Crystal record: TiNbAl2 (P4/mmm)

This crystal was built from TiTaAl2 (P4/mmm; itself made from TiAl by substitution) by replacing Ta by Nb.

How was it computed?
GPAW relaxed the cell in PBE, with GPAW's PBE PAW data sets, plane waves to 550 eV, Gaussian smearing of 0.1 eV. A copy was also relaxed with the machine-learned potential PET-OMat-S.

Computing times, on virtual CPUs of a shared server
Method | k-points | One run
PBE (GPAW) | 14×14×5 | 52 s on 2 CPUs
r2SCAN+rVV10 (VASP) | 14×14×5 | not given
PET-OMat-S | n/a | under 1 s on 1 CPU
One run is the wall time to compute the 4-atom cell from scratch, at fixed geometry with those k-points, plus any analysis of its bands, orbitals and charges, which differs between methods.

The plasma energy is the unscreened one, from the bands' slopes on the Fermi surface, which was sampled on a fine grid of its own, and not on the k-mesh. It is not the plasmon's energy, which is shifted by transitions between bands. Among metals that have been measured, Drude fits to optical data mostly come within 10% of such values for simple and noble metals. They are up to about 40% lower for transition metals and their compounds, and lower still for strongly correlated ones. The mean over directions is a root mean square. The product ρλ of resistivity and mean free path follows from the Fermi surface alone, which was sampled on a fine grid of its own, and not on the k-mesh. It assumes one mean free path λ for all electrons, and gives neither ρ nor λ by itself. The smaller it is, the less resistivity a thin film's or wire's surfaces add. As a guide to real films it is rough: among metals that have been measured, fits to resistivity against thickness match it for some, and are larger for most, at times tenfold. The mean over directions is a harmonic one.

What does the calculation predict?
Method | Formation energy (eV/atom) | Volume per atom (Å³) | Drude plasma energy (mean over directions), in eV | Resistivity times mean free path, ρλ (mean over directions), in 10⁻¹⁶ Ω m²
PBE | −0.353 | 16.53 | 4.93 | 10.6
PET-OMat-S | −0.355 | 16.60 | n/a | n/a

It has no band gap in PBE, and the states at the Fermi level are mainly Ti d and Nb d.

What is known of its stability?
At 0 K, PBE in the program VASP finds no imaginary vibration at the zone centre.

Where are the atoms?
Tetragonal, P4/mmm (No. 123), with a = 2.835 Å, c = 8.226 Å
Al 2g (0, 0, 0.253)
Ti 1d (1/2, 1/2, 1/2)
Nb 1c (1/2, 1/2, 0)